Computed properties of FeCu3C6N6 (P-31m)

This crystal was derived from FeAg3C6N6 (P-31m) by replacing Ag by Cu. Relaxed with PBEsol (VASP) in place of PBEsol (Quantum ESPRESSO), this cell has proportions that differ by 4%, so its geometry is uncertain.

We optimised the atoms and lattice with plane-wave PBEsol in Quantum ESPRESSO, keeping the symmetry. We then ran r2SCAN (GPAW) on the result. For comparison we relaxed it with the machine-learned potential MACE-MPA-0.

Computing times, on virtual CPUs of a shared AMD EPYC server
Method | k-points | One run
PBEsol (Quantum ESPRESSO) | 5×5×4 | 3.3 min on 8 CPUs
r2SCAN (GPAW) | 5×5×4 | not given
mBEEF (VASP) | 5×5×4 | not given
HSE06 (VASP) | 3×3×2 | not given
MACE-MPA-0 | n/a | under 1 s on 1 CPU
One run is the wall time to compute the 16-atom cell from scratch, at fixed geometry with those k-points, plus any analysis of its bands, orbitals and charges, which differs between methods.

The formation energy's elemental references include diamond-cubic C. The density of states is a broadened average over interpolated bands, and can be 20% or more from the value at the Fermi level itself. The spins were started parallel, and another order may lie lower. A review of the runs doubts the band gap from HSE06 (VASP), as the run may have ended in a false, metastable or unconverged electronic or spin state.

Property | PBEsol | MACE-MPA-0 | r2SCAN
Formation energy (eV/atom) | 0.347 | 0.225 | n/a
Spin moment per atom (μB) | 0.06 | n/a | 0.06
Volume per atom (Å³) | 15.61 | 15.01 | n/a
Bulk modulus (GPa) | n/a | 52 | n/a
Density of states within 0.4 eV of E_F (states/eV per atom) | 0.47 | n/a | 0.36

It has no band gap in PBEsol, and the states at the Fermi level are mainly Cu d and Fe d. In VASP, PBEsol gives a volume per atom of 16.13 Å³.

At 0 K, MACE-MPA-0 finds no imaginary vibration in a supercell of 64 atoms. In PBEsol it is unstable against its elements.

The crystal is trigonal (P-31m). Its primitive cell in extended XYZ format, in Å:
16
Lattice="6.3974 0 0 -3.1987 5.5403 0 0 0 7.0474" pbc="T T T"
C 1.442 0 2.361
C 4.955 0 4.686
C -0.721 1.249 2.361
C -2.478 4.291 4.686
C 2.478 4.291 2.361
C 0.721 1.249 4.686
N 2.237 0 1.495
N 4.161 0 5.553
N -1.118 1.937 1.495
N -2.08 3.603 5.553
N 2.08 3.603 1.495
N 1.118 1.937 5.553
Fe 0 0 3.524
Cu 3.199 0 0
Cu -1.599 2.77 0
Cu 1.599 2.77 0